Relaxed structures: Fe3Ge

In Fe3Ge, one Fe atom in 24 (next to 8 Fe) was replaced by Ga or Sb. All runs used one cell of 32 atoms, in which the atoms and the lattice relaxed.

Ga substituting for Fe (next to 8 Fe) in Fe3Ge (Fm-3m), 1 in 24, spin-polarized, relaxed in r2SCAN:
{"group": "Fm-3m", "cell": {"a": 11.551}, "sites": [["Fe", "4b", 0, 0, 0.5], ["Fe", "24d", 0, 0.25, 0.25], ["Fe", "32f", 0.1224, 0.1224, 0.1224], ["Fe", "32f", 0.1266, 0.1266, 0.3734], ["Ga", "4a", 0, 0, 0], ["Ge", "8c", 0.25, 0.25, 0.25], ["Ge", "24e", 0, 0, 0.259]]}

Ga substituting for Fe (next to 8 Fe) in Fe3Ge (Fm-3m), 1 in 24, spin-polarized, relaxed in PBEsol:
{"group": "Fm-3m", "cell": {"a": 11.274}, "sites": [["Fe", "4b", 0, 0, 0.5], ["Fe", "24d", 0, 0.25, 0.25], ["Fe", "32f", 0.1253, 0.1253, 0.3747], ["Fe", "32f", 0.1254, 0.1254, 0.1254], ["Ga", "4a", 0, 0, 0], ["Ge", "8c", 0.25, 0.25, 0.25], ["Ge", "24e", 0, 0, 0.2525]]}

Sb substituting for Fe (next to 8 Fe) in Fe3Ge (Fm-3m), 1 in 24, spin-polarized, relaxed in r2SCAN:
{"group": "Fm-3m", "cell": {"a": 11.655}, "sites": [["Fe", "4b", 0, 0, 0.5], ["Fe", "24d", 0, 0.25, 0.25], ["Fe", "32f", 0.1253, 0.1253, 0.1253], ["Fe", "32f", 0.1272, 0.1272, 0.3728], ["Ge", "8c", 0.25, 0.25, 0.25], ["Ge", "24e", 0, 0, 0.2634], ["Sb", "4a", 0, 0, 0]]}

Sb substituting for Fe (next to 8 Fe) in Fe3Ge (Fm-3m), 1 in 24, spin-polarized, relaxed in PBEsol:
{"group": "Fm-3m", "cell": {"a": 11.338}, "sites": [["Fe", "4b", 0, 0, 0.5], ["Fe", "24d", 0, 0.25, 0.25], ["Fe", "32f", 0.1258, 0.1258, 0.3742], ["Fe", "32f", 0.1265, 0.1265, 0.1265], ["Ge", "8c", 0.25, 0.25, 0.25], ["Ge", "24e", 0, 0, 0.2575], ["Sb", "4a", 0, 0, 0]]}
